Relaxed structures: Be2Si2P3As

In Be2Si2P3As, every As atom was replaced by Sb or Bi. Each began in the structure of Be2Si2P3As, and the atoms and the lattice relaxed within its symmetry.

Be2Si2P3As (C2), relaxed in PBEsol (GPAW):
{"group": "C2", "cell": {"a": 11.5, "b": 5.155, "c": 5.162, "beta": 116.49}, "sites": [["As", "2a", 0, 0.7635, 0], ["Be", "4c", 0.1283, 0.9998, 0.8699], ["P", "2b", 0, 0.2249, 0.5], ["P", "4c", 0.25, 0.7416, 0.7644], ["Si", "4c", 0.1269, 0.4858, 0.3827]]}

Be2Si2P3As (C2), relaxed in LDA (VASP):
{"group": "C2", "cell": {"a": 11.423, "b": 5.118, "c": 5.124, "beta": 116.48}, "sites": [["As", "2a", 0, 0.7648, 0], ["Be", "4c", 0.1282, 0.9997, 0.87], ["P", "2b", 0, 0.2235, 0.5], ["P", "4c", 0.25, 0.7418, 0.766], ["Si", "4c", 0.1269, 0.4858, 0.3828]]}

Be2Si2P3As (C2), relaxed in SCAN+rVV10 (VASP):
{"group": "C2", "cell": {"a": 11.478, "b": 5.147, "c": 5.155, "beta": 116.51}, "sites": [["As", "2a", 0, 0.7615, 0], ["Be", "4c", 0.1282, 0.9997, 0.8699], ["P", "2b", 0, 0.2271, 0.5], ["P", "4c", 0.2499, 0.7416, 0.7622], ["Si", "4c", 0.1268, 0.4858, 0.3826]]}

Be2Si2P3As (C2), relaxed in sX-LDA (VASP):
{"group": "C2", "cell": {"a": 11.395, "b": 5.108, "c": 5.114, "beta": 116.53}, "sites": [["As", "2a", 0, 0.7605, 0], ["Be", "4c", 0.1275, 0.9986, 0.8709], ["P", "2b", 0, 0.2269, 0.5], ["P", "4c", 0.25, 0.7422, 0.7632], ["Si", "4c", 0.1267, 0.4869, 0.3819]]}

Be2Si2P3Sb (C2), relaxed in r2SCAN (VASP):
{"group": "C2", "cell": {"a": 11.738, "b": 5.286, "c": 5.297, "beta": 116.3}, "sites": [["Be", "4c", 0.1338, 0.0133, 0.8606], ["P", "2b", 0, 0.225, 0.5], ["P", "4c", 0.2497, 0.7404, 0.7592], ["Sb", "2a", 0, 0.7659, 0], ["Si", "4c", 0.131, 0.4723, 0.3985]]}

Be2Si2P3Sb (C2), relaxed in PBEsol (GPAW):
{"group": "C2", "cell": {"a": 11.7, "b": 5.266, "c": 5.275, "beta": 116.3}, "sites": [["Be", "4c", 0.1341, 0.0133, 0.861], ["P", "2b", 0, 0.2216, 0.5], ["P", "4c", 0.2496, 0.7405, 0.7623], ["Sb", "2a", 0, 0.7683, 0], ["Si", "4c", 0.1307, 0.4726, 0.3979]]}

Be2Si2P3Sb (C2), relaxed in LDA (VASP):
{"group": "C2", "cell": {"a": 11.632, "b": 5.234, "c": 5.241, "beta": 116.29}, "sites": [["Be", "4c", 0.1342, 0.0138, 0.8607], ["P", "2b", 0, 0.2201, 0.5], ["P", "4c", 0.2496, 0.7407, 0.7638], ["Sb", "2a", 0, 0.77, 0], ["Si", "4c", 0.131, 0.4718, 0.3989]]}

Be2Si2P3Sb (C2), relaxed in SCAN+rVV10 (VASP):
{"group": "C2", "cell": {"a": 11.696, "b": 5.264, "c": 5.275, "beta": 116.31}, "sites": [["Be", "4c", 0.134, 0.0134, 0.8602], ["P", "2b", 0, 0.2241, 0.5], ["P", "4c", 0.2498, 0.7402, 0.7605], ["Sb", "2a", 0, 0.7673, 0], ["Si", "4c", 0.131, 0.4721, 0.3985]]}

Be2Si2P3Sb (C2), relaxed in sX-LDA (VASP):
{"group": "C2", "cell": {"a": 11.607, "b": 5.222, "c": 5.233, "beta": 116.33}, "sites": [["Be", "4c", 0.1333, 0.0124, 0.8616], ["P", "2b", 0, 0.2236, 0.5], ["P", "4c", 0.2497, 0.7409, 0.761], ["Sb", "2a", 0, 0.7659, 0], ["Si", "4c", 0.1307, 0.4733, 0.3976]]}

Be2Si2P3Bi (C2), relaxed in r2SCAN (VASP):
{"group": "C2", "cell": {"a": 11.827, "b": 5.319, "c": 5.342, "beta": 116.31}, "sites": [["Be", "4c", 0.1371, 0.0174, 0.8558], ["Bi", "2a", 0, 0.773, 0], ["P", "2b", 0, 0.2234, 0.5], ["P", "4c", 0.2499, 0.7381, 0.7582], ["Si", "4c", 0.1316, 0.4677, 0.4011]]}

Be2Si2P3Bi (C2), relaxed in PBEsol (GPAW):
{"group": "C2", "cell": {"a": 11.793, "b": 5.301, "c": 5.324, "beta": 116.29}, "sites": [["Be", "4c", 0.1377, 0.0181, 0.8559], ["Bi", "2a", 0, 0.7756, 0], ["P", "2b", 0, 0.2198, 0.5], ["P", "4c", 0.2498, 0.7381, 0.7611], ["Si", "4c", 0.1315, 0.4674, 0.4013]]}

Be2Si2P3Bi (C2), relaxed in LDA (VASP):
{"group": "C2", "cell": {"a": 11.717, "b": 5.264, "c": 5.284, "beta": 116.3}, "sites": [["Be", "4c", 0.1376, 0.0181, 0.8559], ["Bi", "2a", 0, 0.7767, 0], ["P", "2b", 0, 0.2185, 0.5], ["P", "4c", 0.2498, 0.7384, 0.7627], ["Si", "4c", 0.1316, 0.4672, 0.4016]]}

Be2Si2P3Bi (C2), relaxed in SCAN+rVV10 (VASP):
{"group": "C2", "cell": {"a": 11.77, "b": 5.294, "c": 5.314, "beta": 116.28}, "sites": [["Be", "4c", 0.137, 0.0177, 0.8562], ["Bi", "2a", 0, 0.7723, 0], ["P", "2b", 0, 0.2222, 0.5], ["P", "4c", 0.2499, 0.7388, 0.7598], ["Si", "4c", 0.1318, 0.4676, 0.4022]]}

Be2Si2P3Bi (C2), relaxed in sX-LDA (VASP):
{"group": "C2", "cell": {"a": 11.723, "b": 5.269, "c": 5.294, "beta": 116.35}, "sites": [["Be", "4c", 0.1376, 0.0184, 0.8555], ["Bi", "2a", 0, 0.7743, 0], ["P", "2b", 0, 0.2214, 0.5], ["P", "4c", 0.2499, 0.7382, 0.7595], ["Si", "4c", 0.1316, 0.467, 0.402]]}

Be2Si2P3Sb (C2), held on the lattice of Be2Si2P3As, relaxed in r2SCAN (VASP):
{"group": "C2", "cell": {"a": 11.515, "b": 5.167, "c": 5.173, "beta": 116.52}, "sites": [["Be", "4c", 0.1345, 0.0136, 0.8605], ["P", "2b", 0, 0.2218, 0.5], ["P", "4c", 0.2497, 0.7407, 0.7628], ["Sb", "2a", 0, 0.7701, 0], ["Si", "4c", 0.1311, 0.4712, 0.3992]]}

Be2Si2P3Sb (C2), held on the lattice of Be2Si2P3As, relaxed in PBEsol (GPAW):
{"group": "C2", "cell": {"a": 11.5, "b": 5.155, "c": 5.162, "beta": 116.49}, "sites": [["Be", "4c", 0.1347, 0.0135, 0.8608], ["P", "2b", 0, 0.2188, 0.5], ["P", "4c", 0.2497, 0.7408, 0.7655], ["Sb", "2a", 0, 0.7722, 0], ["Si", "4c", 0.1309, 0.4716, 0.3984]]}

Be2Si2P3Sb (C2), held on the lattice of Be2Si2P3As, relaxed in LDA (VASP):
{"group": "C2", "cell": {"a": 11.423, "b": 5.118, "c": 5.124, "beta": 116.48}, "sites": [["Be", "4c", 0.1348, 0.0141, 0.8605], ["P", "2b", 0, 0.2172, 0.5], ["P", "4c", 0.2496, 0.741, 0.7671], ["Sb", "2a", 0, 0.7739, 0], ["Si", "4c", 0.1312, 0.4708, 0.3996]]}

Be2Si2P3Sb (C2), held on the lattice of Be2Si2P3As, relaxed in SCAN+rVV10 (VASP):
{"group": "C2", "cell": {"a": 11.478, "b": 5.147, "c": 5.155, "beta": 116.51}, "sites": [["Be", "4c", 0.1348, 0.0138, 0.8601], ["P", "2b", 0, 0.221, 0.5], ["P", "4c", 0.2497, 0.7403, 0.7636], ["Sb", "2a", 0, 0.7716, 0], ["Si", "4c", 0.131, 0.471, 0.3988]]}

Be2Si2P3Sb (C2), held on the lattice of Be2Si2P3As, relaxed in sX-LDA (VASP):
{"group": "C2", "cell": {"a": 11.395, "b": 5.109, "c": 5.114, "beta": 116.53}, "sites": [["Be", "4c", 0.1339, 0.0128, 0.8615], ["P", "2b", 0, 0.2204, 0.5], ["P", "4c", 0.2497, 0.7412, 0.7644], ["Sb", "2a", 0, 0.77, 0], ["Si", "4c", 0.1308, 0.4722, 0.3983]]}
